Computed properties of AlNbO2Se2 (Cmmm)

AlNbO2Se2 was built from AlTaO2Se2 (Cmmm; itself made from VO2 by substitution) by replacing Ta by Nb.

How was it computed?
The geometry is from PBEsol (VASP, 520 eV cutoff) under symmetry constraints. Values from the machine-learned potential PET-OMat-S follow a separate relaxation.

Computing times, on virtual CPUs of a shared server
Method | k-points | One run
PBEsol (VASP) | 7×7×11 | 1.7 min on 1 CPU
TPSS (VASP) | 7×7×11 | 3.9 min on 1 CPU
PET-OMat-S | n/a | under 1 s on 1 CPU
One run is the wall time to compute the 6-atom cell from scratch, at fixed geometry with those k-points, plus any analysis of its bands, orbitals and charges, which differs between methods.

A machine-learned potential finds that this structure, once disturbed, distorts and gains at least 81 meV per atom. The density of states is a broadened average over interpolated bands, and can be 20% or more from the value at the Fermi level itself.

Where are the atoms?
The crystal is orthorhombic (Cmmm). Its primitive cell in extended XYZ format, in Å:
6
Lattice="4.3639 -3.0769 0 4.3639 3.0769 0 0 0 3.4045" pbc="T T T"
O 4.364 -1.201 0
O 4.364 1.201 0
Al 0 0 0
Se 6.896 0 1.702
Se 1.832 0 1.702
Nb 4.364 0 1.702

What does the calculation predict?
Property | Method and value
Formation energy (eV/atom) | PBEsol gives −1.496
Volume per atom (Å³) | PBEsol gives 15.24, PET-OMat-S gives 15.91
Bulk modulus (GPa) | PET-OMat-S gives 134
Density of states at E_F (states/eV per atom) | PBEsol gives 0.40

It has no band gap in PBEsol, and the states at the Fermi level are mainly Nb d.

What is known of its stability?
At 0 K, PET-OMat-S finds it unstable, with imaginary vibration in a supercell of 48 atoms (down to 116i cm⁻¹).